VTaMoC3 (P3m1)

VTaMoC3 was built from VTaNbC3 (P3m1; itself made from TaC by substitution) by replacing Nb by Mo.

Method
We optimised the atoms and lattice with plane-wave PBEsol in VASP, keeping the symmetry. For comparison we relaxed it with the machine-learned potential SevenNet-l3i5.

Computing times, on virtual CPUs of a shared server
Method | k-points | One run
PBEsol (VASP) | 14×14×5 | 3 min on 1 CPU
SevenNet-l3i5 | n/a | 1.5 s on 1 CPU
One run is the wall time to compute the 6-atom cell from scratch, at fixed geometry with those k-points, plus any analysis of its bands, orbitals and charges, which differs between methods.

A machine-learned potential finds that this structure, once disturbed, distorts and gains at least 5 meV per atom. The density of states is a broadened average over interpolated bands, and can be 20% or more from the value at the Fermi level itself. The formation energy's elemental references include diamond-cubic C.

Properties
Formation energy (eV/atom): PBEsol gives −0.353, SevenNet-l3i5 gives −0.326
Volume per atom (Å³): PBEsol gives 9.99, SevenNet-l3i5 gives 10.29
Bulk modulus (GPa): SevenNet-l3i5 gives 306
Density of states at E_F (states/eV per atom): PBEsol gives 0.52

It has no band gap in PBEsol, and the states at the Fermi level are mainly V d and Mo d.

Stability
At 0 K, SevenNet-l3i5 finds it unstable, with imaginary vibration in a supercell of 24 atoms (down to 85i cm⁻¹).

Structure
data_VTaMoC3
_symmetry_space_group_name_H-M 'P3m1'
_symmetry_Int_Tables_number 156
_cell_length_a 3.053
_cell_length_b 3.053
_cell_length_c 7.427
_cell_angle_alpha 90
_cell_angle_beta 90
_cell_angle_gamma 120
loop_
_atom_site_label
_atom_site_fract_x
_atom_site_fract_y
_atom_site_fract_z
C1 0.3333 0.6667 0.8201
C2 0 0 0.5107
C3 0.6667 0.3333 0.1703
V1 0.6667 0.3333 0.6642
Mo1 0.3333 0.6667 0.3406
Ta1 0 0 0.9941